Ag2ScSn (P4/mmm)

Ag2ScSn was modelled from Mg2ScSn (P4/mmm) by replacing Mg by Ag.

r2SCAN: meta-GGA DFT (our DFT code), gave the structure
PBEsol: plane-wave DFT (our DFT code), relaxed for itself

Computing times, on virtual CPUs of a shared AMD EPYC server
Method | k-points | One run
r2SCAN (our DFT code) | 8×8×8 | 25 s on 1 CPU
PBEsol (our DFT code) | 8×8×8 | 21 s on 1 CPU
rSCAN (VASP) | 8×8×8 | not given
HSE06 (our DFT code) | 7×7×7 | 66 s on 2 CPUs
One run is the wall time to compute the 4-atom cell from scratch, at fixed geometry with those k-points, plus any analysis of its bands, orbitals and charges, which differs between methods.

The plasma energy is the unscreened one, from the bands' slopes on the Fermi surface, which was sampled on a fine grid of its own, and not on the k-mesh. It is not the plasmon's energy, which is shifted by transitions between bands. Among metals that have been measured, Drude fits to optical data mostly come within 10% of such values for simple and noble metals. They are up to about 40% lower for transition metals and their compounds, and lower still for strongly correlated ones. The mean over directions is a root mean square. The resistivity is only the part that phonons cause in a perfect, ordered crystal, by the Boltzmann equation with harmonic phonons and no thermal expansion. In tests, half of 74 compounds measured 1.1 to 2 times r2SCAN's value, or 1.2 to 2.1 times PBEsol's, in part from their defects. A quarter measured more, carbides often several times as much, and a few about a third less than was computed. The mean over directions is the inverse of the mean conductivity, and is near a polycrystal's value.

Formation energy (eV/atom): r2SCAN gives −0.286, PBEsol gives −0.338
Volume per atom (Å³): r2SCAN gives 19.89, PBEsol gives 19.22
Resistivity from phonons at 300 K (mean over directions), in μΩ cm: r2SCAN gives 15.8, PBEsol gives 15.8
Drude plasma energy (mean over directions), in eV: r2SCAN gives 5.20, PBEsol gives 5.08

It has no band gap in r2SCAN. It has none in HSE06 either.

At 0 K, r2SCAN finds no imaginary vibration in a supercell of 108 atoms.

The crystal is tetragonal (P4/mmm). Its primitive cell in JSON:
{"lattice_angstrom": [[4.2314, 0.0, 0.0], [0.0, 4.2314, 0.0], [0.0, 0.0, 4.4435]], "species": ["Ag", "Ag", "Sc", "Sn"], "fractional": [[0.0, 0.5, 0.5], [0.5, 0.0, 0.5], [0.0, 0.0, 0.0], [0.5, 0.5, 0.0]]}